Relaxed structures: TaSnPtS6

Sheets with different numbers of (001) layers were taken from layered TaSnPtS6, stacked as in the bulk. Indices refer to the conventional cell of the ordered crystal (Cm). Each sheet stands free in vacuum, and its atoms and in-plane lattice relaxed.

TaSnPtS6 (Cm), relaxed in rVV10:
{"group": "Cm", "cell": {"a": 19.297, "b": 3.603, "c": 5.611, "beta": 91.23}, "sites": [["Pt", "2a", 0.165, 0.5, 0.0016], ["S", "2a", 0.0598, 0.5, 0.7427], ["S", "2a", 0.1124, 0, 0.2331], ["S", "2a", 0.2126, 0, 0.7665], ["S", "2a", 0.266, 0.5, 0.2675], ["S", "2a", 0.3968, 0.5, 0.7421], ["S", "2a", 0.4555, 0, 0.2473], ["Sn", "2a", 0.3304, 0, 0.0176], ["Ta", "2a", 0.0016, 0, 0.9817]]}

A sheet of TaSnPtS6 (Cm), 1 layer, relaxed in r2SCAN+rVV10:
9
Lattice="3.5268 0 0 -1.7633 9.4074 0 0 0 15.9467" pbc="T T F"
S 1.763 0.929 6.592
S 0 4.396 6.565
S 1.763 7.285 6.683
Sn 1.763 3.18 7.945
Pt 0 6.299 7.999
Ta 1.763 9.369 8.063
S 1.763 5.379 9.314
S 0 1.939 9.427
S 0 8.261 9.413

A sheet of TaSnPtS6 (Cm), 1 layer, relaxed in rVV10:
9
Lattice="3.5895 0 0 -1.7947 9.6433 0 0 0 15.9467" pbc="T T F"
S 0 4.526 6.541
S 1.795 0.918 6.558
S 1.795 7.472 6.69
Sn 1.795 3.28 7.945
Pt 0 6.454 8.008
Ta 1.795 9.639 8.047
S 1.795 5.529 9.351
S 0 8.478 9.393
S 0 1.923 9.465

A sheet of TaSnPtS6 (Cm), 2 layers, relaxed in r2SCAN+rVV10:
18
Lattice="3.5311 0 0 -1.7655 9.3973 0 0 0 21.5491" pbc="T T F"
S 1.765 0.899 6.537
S 0 4.377 6.495
S 1.766 7.266 6.612
Sn 1.765 3.151 7.871
Pt 0 6.273 7.932
Ta 1.766 9.321 8.01
S 1.766 5.349 9.237
S 0 1.927 9.357
S 0 8.231 9.368
S 0 4.304 12.211
S 1.765 0.816 12.278
S 1.766 7.194 12.352
Sn 1.765 3.08 13.595
Pt 0 6.202 13.659
Ta 1.766 9.252 13.751
S 1.766 5.273 14.967
S 0 1.858 15.084
S 0 8.149 15.103

A sheet of TaSnPtS6 (Cm), 2 layers, relaxed in rVV10:
18
Lattice="3.5964 0 0 -1.7981 9.6391 0 0 0 21.5491" pbc="T T F"
S 1.798 0.898 6.55
S 0 4.521 6.518
S 1.798 7.465 6.668
Sn 1.798 3.259 7.912
Pt 0 6.439 7.991
Ta 1.798 9.605 8.038
S 1.798 5.506 9.321
S 0 1.923 9.434
S 0 8.462 9.393
S 0 4.43 12.12
S 1.798 0.779 12.23
S 1.798 7.39 12.309
Sn 1.798 3.168 13.529
Pt 0 6.353 13.606
Ta 1.798 9.511 13.727
S 1.798 5.413 14.936
S 0 1.845 15.078
S 0 8.344 15.057
